Relaxed structures: TaMo

One point defect at a time was put into TaMo: Mo vacancy (next to 6 Mo and 2 Ta); Mo-on-Ta antisite (next to 2 Mo and 6 Ta). The perfect cell has 32 atoms. Its lattice was held, and the atoms relaxed.

A neutral Mo vacancy (next to 6 Mo and 2 Ta) in TaMo (R-3m), 32-atom cell, relaxed in r2SCAN (VASP):
{"group": "R-3m", "cell": {"a": 9.164, "c": 22.066}, "sites": [["Mo", "3a", 0, 0, 0], ["Mo", "6c", 0, 0, 0.2515], ["Mo", "18h", 0.0012, 0.5006, 0.3751], ["Mo", "18h", 0.0023, 0.5012, 0.1252], ["Ta", "6c", 0, 0, 0.1268], ["Ta", "6c", 0, 0, 0.3791], ["Ta", "9d", 0, 0.5, 0.5], ["Ta", "9e", 0, 0.5, 0], ["Ta", "18h", 0.002, 0.501, 0.7503]]}

A neutral Mo vacancy (next to 6 Mo and 2 Ta) in TaMo (R-3m), 32-atom cell, relaxed in PBEsol (Quantum ESPRESSO):
{"group": "R-3m", "cell": {"a": 9.071, "c": 21.942}, "sites": [["Mo", "3a", 0, 0, 0], ["Mo", "6c", 0, 0, 0.2511], ["Mo", "18h", 0.0011, 0.5006, 0.375], ["Mo", "18h", 0.0013, 0.5007, 0.1251], ["Ta", "6c", 0, 0, 0.1262], ["Ta", "6c", 0, 0, 0.3786], ["Ta", "9d", 0, 0.5, 0.5], ["Ta", "9e", 0, 0.5, 0], ["Ta", "18h", 0.0014, 0.5007, 0.7503]]}

A neutral Mo-on-Ta antisite (next to 2 Mo and 6 Ta) in TaMo (R-3m), 32-atom cell, relaxed in r2SCAN (VASP):
{"group": "R-3m", "cell": {"a": 9.164, "c": 22.066}, "sites": [["Mo", "3b", 0, 0, 0.5], ["Mo", "6c", 0, 0, 0.1255], ["Mo", "6c", 0, 0, 0.3756], ["Mo", "9d", 0, 0.5, 0.5], ["Mo", "9e", 0, 0.5, 0], ["Mo", "18h", 0.0006, 0.5003, 0.7497], ["Ta", "3a", 0, 0, 0], ["Ta", "6c", 0, 0, 0.2498], ["Ta", "18h", 0.0006, 0.5003, 0.3752], ["Ta", "18h", 0.004, 0.502, 0.1254]]}

A neutral Mo-on-Ta antisite (next to 2 Mo and 6 Ta) in TaMo (R-3m), 32-atom cell, relaxed in PBEsol (Quantum ESPRESSO):
{"group": "R-3m", "cell": {"a": 9.071, "c": 21.942}, "sites": [["Mo", "3b", 0, 0, 0.5], ["Mo", "6c", 0, 0, 0.1255], ["Mo", "6c", 0, 0, 0.3756], ["Mo", "9d", 0, 0.5, 0.5], ["Mo", "9e", 0, 0.5, 0], ["Mo", "18h", 0.0003, 0.5001, 0.7498], ["Ta", "3a", 0, 0, 0], ["Ta", "6c", 0, 0, 0.2498], ["Ta", "18h", 0.0005, 0.5002, 0.3752], ["Ta", "18h", 0.0038, 0.5019, 0.1254]]}
